Relaxed structures: MgAl2Nb6C3

The Al and Mg atoms of MgAl2Nb6C3 were arranged in different patterns on the sites that they share. All patterns used one cell of 24 atoms with 6 of these sites, and the atoms and the lattice relaxed.

MgAl2Nb6C3 (Cm), Cm order with 67% unlike pairs, relaxed in r2SCAN:
{"group": "Cm", "cell": {"a": 5.385, "b": 9.324, "c": 7.365, "beta": 104.12}, "sites": [["Al", "4b", 0.3338, 0.3337, 0.0023], ["C", "2a", 0.167, 0, 0.5012], ["C", "4b", 0.1661, 0.3332, 0.4982], ["Mg", "2a", 0.3347, 0, 0.0011], ["Nb", "2a", 0.0607, 0.5, 0.6724], ["Nb", "2a", 0.2796, 0.5, 0.3265], ["Nb", "4b", 0.0562, 0.1683, 0.6742], ["Nb", "4b", 0.2734, 0.168, 0.3261]]}

MgAl2Nb6C3 (Cm), Cm order with 67% unlike pairs, relaxed in PBEsol:
{"group": "Cm", "cell": {"a": 5.359, "b": 9.28, "c": 7.31, "beta": 104.16}, "sites": [["Al", "4b", 0.333, 0.3336, 0.998], ["C", "2a", 0.4995, 0, 0.4983], ["C", "4b", 0.0006, 0.1667, 0.5016], ["Mg", "2a", 0.3321, 0, 0.9991], ["Nb", "2a", 0.1061, 0, 0.3282], ["Nb", "2a", 0.387, 0.5, 0.6727], ["Nb", "4b", 0.1107, 0.3316, 0.3267], ["Nb", "4b", 0.393, 0.1679, 0.6732]]}

MgAl2Nb6C3 (Cm), Cm order with 67% unlike pairs, relaxed in r2SCAN+D3(BJ):
{"group": "Cm", "cell": {"a": 5.36, "b": 9.282, "c": 7.323, "beta": 104.13}, "sites": [["Al", "4b", 0.3329, 0.3337, 0.9978], ["C", "2a", 0.4996, 0, 0.4987], ["C", "4b", 0.0006, 0.1668, 0.5018], ["Mg", "2a", 0.332, 0, 0.999], ["Nb", "2a", 0.1057, 0, 0.3265], ["Nb", "2a", 0.3874, 0.5, 0.6745], ["Nb", "4b", 0.1101, 0.3317, 0.3248], ["Nb", "4b", 0.3936, 0.168, 0.675]]}

MgAl2Nb6C3 (Cc), relaxed in PBEsol:
{"group": "Cc", "cell": {"a": 5.36, "b": 9.283, "c": 14.283, "beta": 97.18}, "sites": [["Al", "4a", 0.2495, 0.4167, 0.0004], ["Al", "4a", 0.2505, 0.2498, 0.5004], ["C", "4a", 0.1662, 0.2499, 0.2486], ["C", "4a", 0.1662, 0.4167, 0.7486], ["C", "4a", 0.1667, 0.0834, 0.7503], ["Mg", "4a", 0.2503, 0.083, 0.9999], ["Nb", "4a", 0.3585, 0.4166, 0.3361], ["Nb", "4a", 0.3634, 0.085, 0.3353], ["Nb", "4a", 0.3638, 0.2519, 0.8361], ["Nb", "4a", 0.4682, 0.417, 0.6629], ["Nb", "4a", 0.4718, 0.085, 0.663], ["Nb", "4a", 0.4729, 0.2519, 0.1629]]}

MgAl2Nb6C3 (Cc), relaxed in r2SCAN+D3(BJ):
{"group": "Cc", "cell": {"a": 5.36, "b": 9.281, "c": 14.32, "beta": 97.16}, "sites": [["Al", "4a", 0.2493, 0.2497, 0.4995], ["Al", "4a", 0.2504, 0.4167, 0.9995], ["C", "4a", 0.3333, 0.0835, 0.2499], ["C", "4a", 0.3336, 0.4167, 0.2515], ["C", "4a", 0.3338, 0.25, 0.7514], ["Mg", "4a", 0.2495, 0.083, 0], ["Nb", "4a", 0.0272, 0.252, 0.838], ["Nb", "4a", 0.0282, 0.0851, 0.3379], ["Nb", "4a", 0.0322, 0.417, 0.338], ["Nb", "4a", 0.1359, 0.2518, 0.163], ["Nb", "4a", 0.1363, 0.0849, 0.6638], ["Nb", "4a", 0.1409, 0.4166, 0.663]]}

MgAl2Nb6C3 (Cm), Cm order with 33% unlike pairs, relaxed in r2SCAN:
{"group": "Cm", "cell": {"a": 5.39, "b": 9.333, "c": 14.415, "beta": 97.14}, "sites": [["Al", "2a", 0.4987, 0, 0.4995], ["Al", "2a", 0.4999, 0.5, 0.9993], ["Al", "4b", 0.0002, 0.167, 0.4995], ["C", "2a", 0.0821, 0.5, 0.7468], ["C", "2a", 0.0852, 0, 0.2561], ["C", "4b", 0.0823, 0.1667, 0.7468], ["C", "4b", 0.0848, 0.3334, 0.2547], ["Mg", "4b", 0.5, 0.1667, 0], ["Nb", "2a", 0.274, 0, 0.8316], ["Nb", "2a", 0.2801, 0.5, 0.3428], ["Nb", "2a", 0.3858, 0.5, 0.6578], ["Nb", "2a", 0.3865, 0, 0.1699], ["Nb", "4b", 0.2787, 0.3349, 0.8315], ["Nb", "4b", 0.2811, 0.167, 0.3426], ["Nb", "4b", 0.3861, 0.1667, 0.6585], ["Nb", "4b", 0.3914, 0.335, 0.1699]]}

MgAl2Nb6C3 (Cm), Cm order with 33% unlike pairs, relaxed in PBEsol:
{"group": "Cm", "cell": {"a": 5.367, "b": 9.294, "c": 14.295, "beta": 97.18}, "sites": [["Al", "2a", 0.4989, 0, 0.4996], ["Al", "2a", 0.4999, 0.5, 0.9995], ["Al", "4b", 0.0002, 0.1669, 0.4996], ["C", "2a", 0.082, 0.5, 0.7467], ["C", "2a", 0.0852, 0, 0.2561], ["C", "4b", 0.0823, 0.1667, 0.7467], ["C", "4b", 0.0847, 0.3334, 0.2545], ["Mg", "4b", 0.5, 0.1667, 0.0001], ["Nb", "2a", 0.274, 0, 0.8312], ["Nb", "2a", 0.2798, 0.5, 0.3423], ["Nb", "2a", 0.386, 0.5, 0.6584], ["Nb", "2a", 0.3865, 0, 0.1702], ["Nb", "4b", 0.2785, 0.3349, 0.8311], ["Nb", "4b", 0.281, 0.167, 0.3421], ["Nb", "4b", 0.3863, "1/6", 0.659], ["Nb", "4b", 0.3916, 0.335, 0.1702]]}

MgAl2Nb6C3 (Cm), Cm order with 33% unlike pairs, relaxed in r2SCAN+D3(BJ):
{"group": "Cm", "cell": {"a": 5.365, "b": 9.29, "c": 14.334, "beta": 97.15}, "sites": [["Al", "2a", 0.4987, 0, 0.4995], ["Al", "2a", 0.4998, 0.5, 0.9993], ["Al", "4b", 0.0002, 0.167, 0.4995], ["C", "2a", 0.0822, 0.5, 0.747], ["C", "2a", 0.0851, 0, 0.2559], ["C", "4b", 0.0823, 0.1666, 0.747], ["C", "4b", 0.0847, 0.3334, 0.2545], ["Mg", "4b", 0, 0.3333, 0], ["Nb", "2a", 0.2742, 0, 0.8324], ["Nb", "2a", 0.2802, 0.5, 0.3431], ["Nb", "2a", 0.3857, 0.5, 0.6575], ["Nb", "2a", 0.3863, 0, 0.1691], ["Nb", "4b", 0.279, 0.3349, 0.8323], ["Nb", "4b", 0.2812, 0.167, 0.3429], ["Nb", "4b", 0.386, 0.1667, 0.6582], ["Nb", "4b", 0.3911, 0.335, 0.1691]]}
